Orthorhombic Mn4Fe2Si3Ge3 from first principles

This crystal was built from Mn2FeGe3 (Cmmm) by replacing 50% of the Ge by Si in an ordered pattern.

r2SCAN: meta-GGA DFT (our DFT code), gave the structure
HSE06: hybrid DFT (our DFT code), relaxed for itself

Computing times, on virtual CPUs of a shared Intel Xeon server
Method | k-points | One run
r2SCAN (our DFT code) | 7×7×7 | 3.7 min on 8 CPUs
r2SCAN (our DFT code, second run) | 7×7×7 | 4.1 min on 4 CPUs
HSE12 (our DFT code) | 7×7×7 | 7.6 min on 16 CPUs
HSE06 (our DFT code) | 7×7×7 | 6.2 min on 16 CPUs
PBEsol+DMFT (w2dynamics) | 8×8×8 | not given
One run is the wall time to compute the 12-atom cell from scratch, at fixed geometry with those k-points, plus any analysis of its bands, orbitals and charges, which differs between methods. DMFT's k-points and times are for primitive cells, which can have fewer atoms, and one run covers its bands and all the iterations of its loop.

r2SCAN tends to overstate a metal's moments. The formation energy's elemental references include antiferromagnetic fcc Mn. HSE06 tends to make a metal's bands too wide and its moments too large, so a GGA is often nearer to measurement. The density of states is a broadened average over interpolated bands, and can be 20% or more from the value at the Fermi level itself. Bulk Mn4Fe2Si3Ge3 was computed with parallel spins. At its relaxed geometry under PBEsol, the lower of two antiparallel starts ends within 15 meV per magnetic atom, so the true order is left open. That test may not hold for r2SCAN, which finds much larger moments.

The crystal is orthorhombic (Imm2). Its primitive cell in POSCAR format:
Mn4Fe2Si3Ge3
1.0
-4.975 0 0
2.4875 -4.2282 4.0691
2.4875 4.2282 4.0691
Mn Fe Si Ge
4 2 3 3
Direct
0.7488 0.7478 0.2468
0.2542 0.2532 0.7522
0.7512 0.2532 0.7522
0.2458 0.7478 0.2468
0.9973 0.996 0.9986
0.5027 0.5014 0.504
0.4995 0.9997 0.9993
0.0005 0.5007 0.5003
0.75 0.5841 0.9159
0.25 0.0828 0.4172
0.75 0.915 0.585
0.25 0.4183 0.0817

At 0 K, r2SCAN finds no imaginary vibration at the zone centre. Its r2SCAN energy of mixing from Mn2FeGe3 and Mn2FeSi3 in the Cmmm structure is +28 meV/atom.

Property | r2SCAN | HSE06
Formation energy (eV/atom) | −0.121 | n/a
Spin moment per atom (μB) | 0.99 | 1.52
Volume per atom (Å³) | 14.27 | n/a
Density of states within 0.4 eV of E_F (states/eV per atom) | 0.36 | 0.35

It has no band gap in r2SCAN, and the states at the Fermi level are mainly Mn d and Fe d. It has none in HSE12 or HSE06 either. N12 in the program VASP disagrees on the density of states within 0.4 eV of E_F, giving 0.60 states/eV per atom. PBEsol in our DFT code disagrees on the density of states within 0.4 eV of E_F, giving 0.58 states/eV per atom. Dynamical mean-field theory (PBEsol+DMFT in w2dynamics; U = 6.6 eV and J = 0.82 eV on Fe d; U = 6 eV and J = 0.76 eV on Mn d) describes the paramagnet at 600 K. Such results depend on U and J. The paramagnet is a bad metal, in which d electrons of Mn scatter too strongly to form quasiparticles, so it has no mass enhancement. It has unscreened d moments of up to 1.7 μB.